Relaxed structures: C18H16N2O4

Hydrostatic pressure was applied to C18H16N2O4. The atoms and the lattice relaxed at each pressure.

C18H16N2O4 (P-1), relaxed in r2SCAN+D3(BJ):
{"group": "P-1", "cell": {"a": 5.737, "b": 7.811, "c": 8.695, "alpha": 82.14, "beta": 76.38, "gamma": 78.73}, "sites": [["C", "2i", 0.0512, 0.7607, 0.8978], ["C", "2i", 0.0619, 0.515, 0.7011], ["C", "2i", 0.1233, 0.979, 0.4564], ["C", "2i", 0.1363, 0.4375, 0.1787], ["C", "2i", 0.1796, 0.9027, 0.3199], ["C", "2i", 0.257, 0.7222, 0.7799], ["C", "2i", 0.2658, 0.5974, 0.6767], ["C", "2i", 0.4315, 0.8574, 0.2298], ["C", "2i", 0.4794, 0.5626, 0.5498], ["H", "2i", 0.0366, 0.8719, 0.2713], ["H", "2i", 0.0408, 0.8559, 0.9796], ["H", "2i", 0.0561, 0.4155, 0.6278], ["H", "2i", 0.2669, 0.0097, 0.5049], ["H", "2i", 0.2953, 0.5, 0.157], ["H", "2i", 0.3816, 0.2567, 0.9619], ["H", "2i", 0.3888, 0.3512, 0.4633], ["H", "2i", 0.4063, 0.7927, 0.7662], ["N", "2i", 0.1435, 0.316, 0.0821], ["O", "2i", 0.3891, 0.1104, 0.7334], ["O", "2i", 0.4406, 0.7771, 0.1038]]}

C18H16N2O4 (P-1), relaxed in r2SCAN+D3(BJ)-ATM:
{"group": "P-1", "cell": {"a": 5.759, "b": 7.847, "c": 8.731, "alpha": 82.27, "beta": 76.13, "gamma": 78.65}, "sites": [["C", "2i", 0.0506, 0.7599, 0.8977], ["C", "2i", 0.0624, 0.5152, 0.7012], ["C", "2i", 0.1231, 0.9789, 0.4563], ["C", "2i", 0.1356, 0.4374, 0.1786], ["C", "2i", 0.1795, 0.903, 0.32], ["C", "2i", 0.2561, 0.7217, 0.7796], ["C", "2i", 0.2655, 0.5972, 0.6766], ["C", "2i", 0.4312, 0.8575, 0.2298], ["C", "2i", 0.479, 0.5624, 0.5498], ["H", "2i", 0.0372, 0.8725, 0.2717], ["H", "2i", 0.0399, 0.8549, 0.9794], ["H", "2i", 0.057, 0.416, 0.628], ["H", "2i", 0.2662, 0.0093, 0.5044], ["H", "2i", 0.2941, 0.4996, 0.1568], ["H", "2i", 0.3821, 0.2568, 0.9614], ["H", "2i", 0.3897, 0.3517, 0.4633], ["H", "2i", 0.4048, 0.792, 0.7658], ["N", "2i", 0.1434, 0.3164, 0.0821], ["O", "2i", 0.3902, 0.1103, 0.7339], ["O", "2i", 0.4407, 0.7771, 0.1042]]}

C18H16N2O4 (P-1), at 1.5 GPa, relaxed in r2SCAN+D3(BJ):
{"group": "P-1", "cell": {"a": 5.657, "b": 7.462, "c": 8.496, "alpha": 80.5, "beta": 77.66, "gamma": 77.84}, "sites": [["C", "2i", 0.0479, 0.7602, 0.9019], ["C", "2i", 0.0595, 0.5119, 0.6977], ["C", "2i", 0.124, 0.9809, 0.4561], ["C", "2i", 0.1416, 0.44, 0.1835], ["C", "2i", 0.1794, 0.9039, 0.3177], ["C", "2i", 0.2566, 0.7206, 0.7859], ["C", "2i", 0.2651, 0.5956, 0.6784], ["C", "2i", 0.4316, 0.8608, 0.226], ["C", "2i", 0.4793, 0.5635, 0.5512], ["H", "2i", 0.0343, 0.8707, 0.2687], ["H", "2i", 0.0364, 0.8564, 0.9866], ["H", "2i", 0.0544, 0.4111, 0.6212], ["H", "2i", 0.2684, 0.0149, 0.5059], ["H", "2i", 0.3021, 0.5036, 0.1646], ["H", "2i", 0.3818, 0.2543, 0.9699], ["H", "2i", 0.3896, 0.3457, 0.4607], ["H", "2i", 0.4071, 0.7925, 0.7756], ["N", "2i", 0.1491, 0.3165, 0.0839], ["O", "2i", 0.3856, 0.1081, 0.735], ["O", "2i", 0.4374, 0.7834, 0.0963]]}

C18H16N2O4 (P-1), at 1.5 GPa, relaxed in rVV10:
{"group": "P-1", "cell": {"a": 5.662, "b": 7.511, "c": 8.514, "alpha": 80.9, "beta": 78.31, "gamma": 78.03}, "sites": [["C", "2i", 0.0475, 0.7626, 0.9004], ["C", "2i", 0.0601, 0.5104, 0.6974], ["C", "2i", 0.1241, 0.9812, 0.4566], ["C", "2i", 0.1409, 0.442, 0.1839], ["C", "2i", 0.1799, 0.9027, 0.3182], ["C", "2i", 0.256, 0.723, 0.7846], ["C", "2i", 0.2651, 0.5962, 0.6777], ["C", "2i", 0.4319, 0.8603, 0.2272], ["C", "2i", 0.4786, 0.5643, 0.5509], ["H", "2i", 0.0345, 0.8678, 0.2686], ["H", "2i", 0.036, 0.8606, 0.9843], ["H", "2i", 0.0559, 0.4079, 0.6215], ["H", "2i", 0.2688, 0.0171, 0.5068], ["H", "2i", 0.3002, 0.5079, 0.1644], ["H", "2i", 0.3804, 0.2559, 0.9703], ["H", "2i", 0.3913, 0.3435, 0.4612], ["H", "2i", 0.4057, 0.7968, 0.7738], ["N", "2i", 0.1493, 0.3163, 0.0848], ["O", "2i", 0.3835, 0.1071, 0.7333], ["O", "2i", 0.4376, 0.7809, 0.0969]]}

C18H16N2O4 (P-1), at 1.5 GPa, relaxed in r2SCAN+D3(BJ)-ATM:
{"group": "P-1", "cell": {"a": 5.672, "b": 7.483, "c": 8.522, "alpha": 80.69, "beta": 77.49, "gamma": 77.82}, "sites": [["C", "2i", 0.0477, 0.7597, 0.9019], ["C", "2i", 0.0598, 0.5122, 0.6976], ["C", "2i", 0.1238, 0.9808, 0.4561], ["C", "2i", 0.1411, 0.4397, 0.1835], ["C", "2i", 0.1793, 0.904, 0.3177], ["C", "2i", 0.2562, 0.7204, 0.7858], ["C", "2i", 0.265, 0.5956, 0.6784], ["C", "2i", 0.4314, 0.8608, 0.226], ["C", "2i", 0.4792, 0.5633, 0.5512], ["H", "2i", 0.0347, 0.8712, 0.2687], ["H", "2i", 0.0359, 0.8556, 0.9868], ["H", "2i", 0.055, 0.4118, 0.6211], ["H", "2i", 0.268, 0.0143, 0.5057], ["H", "2i", 0.3012, 0.503, 0.1649], ["H", "2i", 0.3818, 0.2543, 0.9696], ["H", "2i", 0.3899, 0.3465, 0.4603], ["H", "2i", 0.4063, 0.7919, 0.7758], ["N", "2i", 0.1489, 0.3167, 0.0838], ["O", "2i", 0.3863, 0.1086, 0.735], ["O", "2i", 0.4377, 0.7835, 0.0965]]}

C18H16N2O4 (P-1), at 3 GPa, relaxed in rVV10:
{"group": "P-1", "cell": {"a": 5.606, "b": 7.303, "c": 8.421, "alpha": 79.85, "beta": 78.77, "gamma": 77.9}, "sites": [["C", "2i", 0.0481, 0.7623, 0.9033], ["C", "2i", 0.0568, 0.5097, 0.696], ["C", "2i", 0.1246, 0.9825, 0.4564], ["C", "2i", 0.1455, 0.4422, 0.1857], ["C", "2i", 0.1799, 0.9041, 0.3169], ["C", "2i", 0.2585, 0.7214, 0.7883], ["C", "2i", 0.2653, 0.595, 0.6792], ["C", "2i", 0.4328, 0.8622, 0.2254], ["C", "2i", 0.48, 0.5644, 0.5519], ["H", "2i", 0.033, 0.8686, 0.2666], ["H", "2i", 0.0371, 0.8603, 0.9888], ["H", "2i", 0.0514, 0.4072, 0.6183], ["H", "2i", 0.2699, 0.0197, 0.5079], ["H", "2i", 0.3074, 0.5081, 0.1673], ["H", "2i", 0.3785, 0.2538, 0.9749], ["H", "2i", 0.3878, 0.3419, 0.4594], ["H", "2i", 0.4111, 0.7948, 0.7792], ["N", "2i", 0.1518, 0.316, 0.0852], ["O", "2i", 0.3797, 0.1078, 0.7332], ["O", "2i", 0.4363, 0.7867, 0.0922]]}

C18H16N2O4 (P-1), at 3 GPa, relaxed in r2SCAN+D3(BJ)-ATM:
{"group": "P-1", "cell": {"a": 5.607, "b": 7.268, "c": 8.397, "alpha": 79.76, "beta": 78.24, "gamma": 77.52}, "sites": [["C", "2i", 0.0465, 0.7603, 0.9043], ["C", "2i", 0.058, 0.51, 0.6961], ["C", "2i", 0.1246, 0.9821, 0.4561], ["C", "2i", 0.1446, 0.4413, 0.1856], ["C", "2i", 0.1799, 0.9047, 0.3164], ["C", "2i", 0.2571, 0.7199, 0.7891], ["C", "2i", 0.2651, 0.5946, 0.6795], ["C", "2i", 0.4324, 0.8624, 0.2239], ["C", "2i", 0.4797, 0.5641, 0.5519], ["H", "2i", 0.0334, 0.8709, 0.2668], ["H", "2i", 0.0346, 0.8572, 0.9905], ["H", "2i", 0.0531, 0.4085, 0.6179], ["H", "2i", 0.2697, 0.0174, 0.5069], ["H", "2i", 0.306, 0.506, 0.1679], ["H", "2i", 0.3802, 0.253, 0.9749], ["H", "2i", 0.3891, 0.3427, 0.4593], ["H", "2i", 0.4087, 0.7925, 0.7805], ["N", "2i", 0.152, 0.3166, 0.0845], ["O", "2i", 0.3823, 0.1082, 0.7353], ["O", "2i", 0.4363, 0.7879, 0.0919]]}

C18H16N2O4 (P-1), at 4.5 GPa, relaxed in r2SCAN+D3(BJ):
{"group": "P-1", "cell": {"a": 5.554, "b": 7.092, "c": 8.307, "alpha": 79.12, "beta": 78.94, "gamma": 77.13}, "sites": [["C", "2i", 0.0453, 0.7601, 0.9068], ["C", "2i", 0.0563, 0.5084, 0.6944], ["C", "2i", 0.1252, 0.9827, 0.4563], ["C", "2i", 0.1475, 0.4428, 0.1877], ["C", "2i", 0.1799, 0.9053, 0.3155], ["C", "2i", 0.2576, 0.7187, 0.7926], ["C", "2i", 0.2648, 0.5936, 0.6805], ["C", "2i", 0.4327, 0.8638, 0.2225], ["C", "2i", 0.4797, 0.5647, 0.5526], ["H", "2i", 0.032, 0.8709, 0.2651], ["H", "2i", 0.033, 0.8574, 0.9947], ["H", "2i", 0.0517, 0.4062, 0.6146], ["H", "2i", 0.2709, 0.0189, 0.5086], ["H", "2i", 0.3099, 0.5082, 0.1712], ["H", "2i", 0.3786, 0.2525, 0.9788], ["H", "2i", 0.3893, 0.3395, 0.4582], ["H", "2i", 0.4104, 0.7917, 0.7856], ["N", "2i", 0.1546, 0.3168, 0.0851], ["O", "2i", 0.3795, 0.1085, 0.7349], ["O", "2i", 0.4349, 0.7914, 0.0884]]}

C18H16N2O4 (P-1), at 4.5 GPa, relaxed in rVV10:
{"group": "P-1", "cell": {"a": 5.571, "b": 7.133, "c": 8.351, "alpha": 79.12, "beta": 79.03, "gamma": 77.71}, "sites": [["C", "2i", 0.048, 0.7618, 0.9057], ["C", "2i", 0.0554, 0.5084, 0.695], ["C", "2i", 0.1253, 0.9831, 0.4566], ["C", "2i", 0.1479, 0.4432, 0.1869], ["C", "2i", 0.181, 0.9047, 0.3162], ["C", "2i", 0.2598, 0.7199, 0.7914], ["C", "2i", 0.2654, 0.5941, 0.6802], ["C", "2i", 0.434, 0.8634, 0.2241], ["C", "2i", 0.4806, 0.5647, 0.5526], ["H", "2i", 0.033, 0.869, 0.2655], ["H", "2i", 0.0374, 0.86, 0.9926], ["H", "2i", 0.0493, 0.4057, 0.6157], ["H", "2i", 0.271, 0.0209, 0.509], ["H", "2i", 0.311, 0.5097, 0.1693], ["H", "2i", 0.3758, 0.2533, 0.9784], ["H", "2i", 0.3862, 0.34, 0.4582], ["H", "2i", 0.4139, 0.7932, 0.7837], ["N", "2i", 0.1535, 0.3162, 0.085], ["O", "2i", 0.3766, 0.1088, 0.7327], ["O", "2i", 0.4362, 0.7901, 0.0893]]}

C18H16N2O4 (P-1), at 4.5 GPa, relaxed in r2SCAN+D3(BJ)-ATM:
{"group": "P-1", "cell": {"a": 5.568, "b": 7.1, "c": 8.325, "alpha": 79.34, "beta": 78.85, "gamma": 77.08}, "sites": [["C", "2i", 0.0448, 0.7596, 0.9071], ["C", "2i", 0.0567, 0.5084, 0.6941], ["C", "2i", 0.125, 0.9826, 0.4563], ["C", "2i", 0.1471, 0.4429, 0.188], ["C", "2i", 0.1799, 0.9054, 0.3155], ["C", "2i", 0.2568, 0.7185, 0.7928], ["C", "2i", 0.2646, 0.5936, 0.6805], ["C", "2i", 0.4326, 0.8637, 0.2227], ["C", "2i", 0.4793, 0.5647, 0.5527], ["H", "2i", 0.032, 0.8568, 0.9952], ["H", "2i", 0.0325, 0.871, 0.2651], ["H", "2i", 0.0524, 0.4064, 0.614], ["H", "2i", 0.2703, 0.0187, 0.5086], ["H", "2i", 0.309, 0.5082, 0.1719], ["H", "2i", 0.379, 0.2525, 0.9785], ["H", "2i", 0.3904, 0.3394, 0.4579], ["H", "2i", 0.409, 0.7915, 0.7862], ["N", "2i", 0.1547, 0.317, 0.0851], ["O", "2i", 0.3804, 0.1085, 0.7348], ["O", "2i", 0.4351, 0.7914, 0.0886]]}
